Computed properties of Al3GaTe2Se2 (C2)

Al3GaTe2Se2 was modelled from In3GaTe2Se2 (C2; itself made from InTe by substitution) by replacing In by Al.

We optimised the atoms and lattice with plane-wave PBEsol in VASP, keeping the symmetry. For comparison we relaxed it with the machine-learned potential MACE-MPA-0.

Computing times, on virtual CPUs of a shared Intel Xeon server
Method | k-points | One run
PBEsol (VASP) | 6×6×7 | 2.7 min on 1 CPU
r2SCAN (VASP) | 6×6×7 | 8.7 min on 1 CPU
MACE-MPA-0 | n/a | under 1 s on 1 CPU
One run is the wall time to compute the 8-atom cell from scratch, at fixed geometry with those k-points, plus any analysis of its bands, orbitals and charges, which differs between methods.

A machine-learned potential finds that this structure, once disturbed, distorts and gains at least 118 meV per atom. The density of states is a broadened average over interpolated bands, and can be 20% or more from the value at the Fermi level itself.

The crystal is monoclinic (C2). Its primitive cell in POSCAR format:
Al3GaTe2Se2
1.0
-3.0977 -3.9293 -3.9327
-3.0977 3.9293 -3.9327
6.2492 0 -0.0346
Ga Se Al Te
1 2 3 2
Direct
0.5012 0.4988 0
0.8434 0.4924 0.9219
0.5076 0.1566 0.0781
0.9668 0.0332 0
0.0288 0.9712 0.5
0.52 0.48 0.5
0.5037 0.8716 0.4424
0.1284 0.4963 0.5576

At 0 K, MACE-MPA-0 finds it unstable, with imaginary vibration at the zone centre (down to 93i cm⁻¹).

Formation energy (eV/atom): PBEsol gives −0.228, MACE-MPA-0 gives −0.260
Volume per atom (Å³): PBEsol gives 24.25, MACE-MPA-0 gives 27.98
Density of states within 0.4 eV of E_F (states/eV per atom): PBEsol gives 0.11

It has no band gap in PBEsol.